Relaxed structures: C

Biaxial strain was applied to a sheet of pure C in its plane. Positive strain is tensile. Only the atoms relaxed in the strained cells.

A sheet of C, +1.2% biaxial strain in its plane, relaxed in PBE (Quantum ESPRESSO):
2
Lattice="2.4953 0 0 -1.2476 2.161 0 0 0 13" pbc="T T F"
C 0 0 6.5
C 1.248 0.72 6.5

A sheet of C, +1.2% biaxial strain in its plane, relaxed in TPSS (VASP):
2
Lattice="2.4949 0 0 -1.2474 2.1606 0 0 0 13" pbc="T T F"
C 0 0 6.5
C 1.247 0.72 6.5

A sheet of C, +2.4% biaxial strain in its plane, relaxed in PBE (Quantum ESPRESSO):
2
Lattice="2.5249 0 0 -1.2624 2.1866 0 0 0 13" pbc="T T F"
C 0 0 6.5
C 1.262 0.729 6.5

A sheet of C, +2.4% biaxial strain in its plane, relaxed in TPSS (VASP):
2
Lattice="2.5245 0 0 -1.2622 2.1863 0 0 0 13" pbc="T T F"
C 0 0 6.5
C 1.262 0.729 6.5

A sheet of C, +4.8% biaxial strain in its plane, relaxed in PBE (Quantum ESPRESSO):
2
Lattice="2.5841 0 0 -1.292 2.2379 0 0 0 13" pbc="T T F"
C 0 0 6.5
C 1.292 0.746 6.5

A sheet of C, +4.8% biaxial strain in its plane, relaxed in PBEsol (VASP):
2
Lattice="2.579 0 0 -1.2895 2.2335 0 0 0 13" pbc="T T F"
C 0 0 6.5
C 1.29 0.745 6.5

A sheet of C, +4.8% biaxial strain in its plane, relaxed in TPSS (VASP):
2
Lattice="2.5836 0 0 -1.2918 2.2375 0 0 0 13" pbc="T T F"
C 0 0 6.5
C 1.292 0.746 6.5
